Zn2SeTe (Pmmn)

This crystal was built from Pb2SeTe (Pmmn; itself made from PbTe by substitution) by replacing Pb by Zn.

Structure relaxed by r2SCAN in our DFT code. Also run on that structure: WC (Quantum ESPRESSO). Relaxed separately: PBEsol (our DFT code) and the machine-learned potential PET-OMAD-S.

Computing times, on virtual CPUs of a shared AMD EPYC server
Method | k-points | One run
r2SCAN (our DFT code) | 10×7×5 | 98 s on 1 CPU
r2SCAN (GPAW) | 10×7×5 | not given
PBEsol (our DFT code) | 10×7×5 | 54 s on 1 CPU
WC (Quantum ESPRESSO) | 10×7×5 | not given
r2SCAN+SOC (our DFT code) | 10×7×5 | 1.8 min on 2 CPUs
HSE06 (our DFT code) | 5×4×3 | 72 s on 2 CPUs
PET-OMAD-S | n/a | under 1 s on 1 CPU
One run is the wall time to compute the 8-atom cell from scratch, at fixed geometry with those k-points, plus any analysis of its bands, orbitals and charges, which differs between methods.

A machine-learned potential finds that this structure, once disturbed, distorts and gains at least 147 meV per atom. The density of states is a broadened average over interpolated bands, and can be 20% or more from the value at the Fermi level itself.

The crystal is orthorhombic (Pmmn). Its primitive cell in extended XYZ format, in Å:
8
Lattice="3.8526 0 0 0 5.5652 0 0 0 7.8946" pbc="T T T"
Se 1.926 2.783 0.905
Se 0 0 6.99
Te 0 0 2.945
Te 1.926 2.783 4.95
Zn 1.926 0 5.152
Zn 0 2.783 7.031
Zn 1.926 0 0.864
Zn 0 2.783 2.743

At 0 K, PBEsol finds it unstable, with imaginary vibration at the zone centre (down to 62i cm⁻¹).

Property | Method and value
Formation energy (eV/atom) | r2SCAN gives −0.362, PBEsol gives −0.274, PET-OMAD-S gives −0.281
Volume per atom (Å³) | r2SCAN gives 21.16, PBEsol gives 20.49, PET-OMAD-S gives 20.51
Bulk modulus (GPa) | PBEsol gives 71
Density of states at E_F (states/eV per atom) | r2SCAN gives 0.24, PBEsol gives 0.30, WC gives 0.33
Shear modulus (GPa) | PBEsol gives 34
Debye temperature from elasticity (K) | PBEsol gives 269
Highest phonon at Γ (cm⁻¹) | PBEsol gives 157, PET-OMAD-S gives 162

It has no band gap in r2SCAN.